Relaxed structures: CaH4SeO6

In CaH4SeO6, one O atom in 12 (next to 2 H and 1 Se) was replaced by P or S. All runs used one cell of 24 atoms, in which the atoms and the lattice relaxed.

CaH4SeO6 (C2/c), relaxed in r2SCAN (VASP):
{"group": "C2/c", "cell": {"a": 6.537, "b": 15.422, "c": 5.808, "beta": 116.55}, "sites": [["Ca", "4e", 0, 0.1677, 0.25], ["H", "8f", 0.2428, 0.0042, 0.5748], ["H", "8f", 0.2482, 0.4152, 0.256], ["O", "8f", 0.1001, 0.2696, 0.5886], ["O", "8f", 0.2182, 0.0668, 0.569], ["O", "8f", 0.2235, 0.3891, 0.9406], ["Se", "4e", 0, 0.3299, 0.75]]}

CaH4SeO6 (C2/c), relaxed in TPSS (VASP):
{"group": "C2/c", "cell": {"a": 6.675, "b": 15.533, "c": 5.875, "beta": 115.96}, "sites": [["Ca", "4e", 0, 0.1692, 0.75], ["H", "8f", 0.2382, 0.007, 0.0735], ["H", "8f", 0.2452, 0.0863, 0.2442], ["O", "8f", 0.1021, 0.2706, 0.0903], ["O", "8f", 0.2091, 0.0692, 0.0687], ["O", "8f", 0.2201, 0.3907, 0.4393], ["Se", "4e", 0, 0.3314, 0.25]]}

CaH4SeO6 (C2/c), relaxed in vdW-DF-cx (SIESTA):
{"group": "C2/c", "cell": {"a": 6.546, "b": 15.398, "c": 5.831, "beta": 117.05}, "sites": [["Ca", "4e", 0, 0.1649, 0.75], ["H", "8f", 0.2413, 0.4148, 0.751], ["H", "8f", 0.2491, 0.4972, 0.9221], ["O", "8f", 0.1124, 0.2672, 0.0942], ["O", "8f", 0.2258, 0.0671, 0.0699], ["O", "8f", 0.2331, 0.3903, 0.4511], ["Se", "4e", 0, 0.3294, 0.25]]}

S substituting for O (next to 2 H and 1 Se) in CaH4SeO6 (C2/c), 1 in 12, relaxed in r2SCAN (VASP) (doubtful: two programs disagree under PBEsol):
24
Lattice="2.6548 0.0257 -5.2387 -3.9174 -0.3894 -5.1162 -2.8049 7.7644 0.2595" pbc="T T T"
H -3.365 5.903 -9
Ca -1.557 2.355 -8.946
H -1.035 -0.23 -7.373
O -4.113 5.671 -7.361
O -0.926 0.739 -7.301
O -1.885 4.098 -7.319
H -1.209 0.98 -6.39
Se -3.06 4.818 -6.372
H 1.372 0.453 -5.752
O -4.052 3.649 -5.72
S -2.134 5.954 -4.92
O -1.804 1.51 -4.802
H -5.941 7.059 -4.761
O 0.102 3.503 -4.687
O -5.585 6.163 -4.595
Se -0.912 2.504 -3.841
H -3.844 6.612 -3.231
O 0.174 1.672 -2.886
O -2.044 3.297 -2.931
H -0.257 -0.008 -2.796
O -3.392 6.841 -2.4
Ca -2.335 4.996 -1.288
H -0.298 1.433 -1.181
O -0.561 1.05 -0.312

S substituting for O (next to 2 H and 1 Se) in CaH4SeO6 (C2/c), 1 in 12, relaxed in PBEsol (VASP) (doubtful: two programs disagree under PBEsol):
24
Lattice="2.6378 -0.0222 -5.2647 -3.9916 -0.1747 -5.1944 -3.1376 7.7359 0.1539" pbc="T T T"
Ca -1.908 2.462 -9.086
H -3.542 6.122 -9.124
O -1.308 0.841 -7.493
O -4.302 5.821 -7.537
O -2.118 4.136 -7.418
H -4.37 7.586 -7.359
H -1.483 1.099 -6.547
Se -3.292 4.926 -6.519
O -4.358 3.821 -5.852
H 1.29 0.287 -5.728
O 1.662 1.2 -5.63
S -2.282 6.003 -5.043
O -2.041 1.49 -4.922
O -0.146 3.517 -4.753
O -5.794 6.368 -4.751
H -5.667 7.348 -4.751
Se -1.187 2.514 -3.929
H -3.641 6.492 -3.425
O -2.348 3.355 -3.078
O -0.128 1.706 -2.906
H -0.225 0.045 -2.732
O -3.501 6.794 -2.493
H -0.697 1.523 -1.273
Ca -2.51 5.014 -1.312

S substituting for O (next to 2 H and 1 Se) in CaH4SeO6 (C2/c), 1 in 12, relaxed in TPSS (VASP):
24
Lattice="2.6036 -0.0242 -5.3341 -4.1384 -0.4135 -5.3636 -2.909 7.8771 0.2586" pbc="T T T"
H -3.665 5.945 -9.357
Ca -1.828 2.367 -9.237
O -4.352 5.715 -7.665
H -1.319 -0.223 -7.595
O -1.282 0.758 -7.541
O -2.115 4.066 -7.546
Se -3.316 4.846 -6.652
H -1.484 1.002 -6.606
O -4.351 3.706 -5.956
H 1.278 0.436 -5.726
S -2.322 5.983 -5.196
H -6.34 7.119 -5.072
O -1.988 1.586 -4.94
O -5.978 6.216 -4.936
O 0.018 3.513 -4.723
Se -1.075 2.527 -3.916
H -3.545 6.555 -3.457
O -2.224 3.365 -3.027
O -0.039 1.642 -2.921
H -0.299 -0.078 -2.838
O -3.367 6.823 -2.531
Ca -2.432 5.013 -1.291
H -0.41 1.445 -1.189
O -0.586 1.093 -0.276

S substituting for O (next to 2 H and 1 Se) in CaH4SeO6 (C2/c), 1 in 12, relaxed in vdW-DF-cx (SIESTA):
24
Lattice="2.7063 0.0109 -5.1612 -3.848 -0.4567 -4.9683 -2.7384 7.7949 0.339" pbc="T T T"
Ca -1.399 2.238 -8.712
H -3.197 5.875 -8.708
O -1.706 4.077 -7.176
O -4.025 5.708 -7.178
O -0.73 0.645 -7.081
H -3.659 7.457 -6.835
H -1.081 0.902 -6.169
Se -2.924 4.785 -6.17
H 1.393 0.438 -5.69
O -3.984 3.566 -5.574
O -1.764 1.473 -4.709
O 0.251 3.513 -4.562
S -1.943 5.911 -4.646
H -5.891 7.055 -4.569
O -5.426 6.178 -4.383
Se -0.826 2.489 -3.721
H -3.937 6.69 -3.121
H -0.267 -0.006 -2.792
O 0.317 1.597 -2.767
O -2.016 3.255 -2.767
O -3.404 6.879 -2.296
H -0.231 1.379 -1.183
Ca -2.287 5.076 -1.231
O -0.531 0.998 -0.287
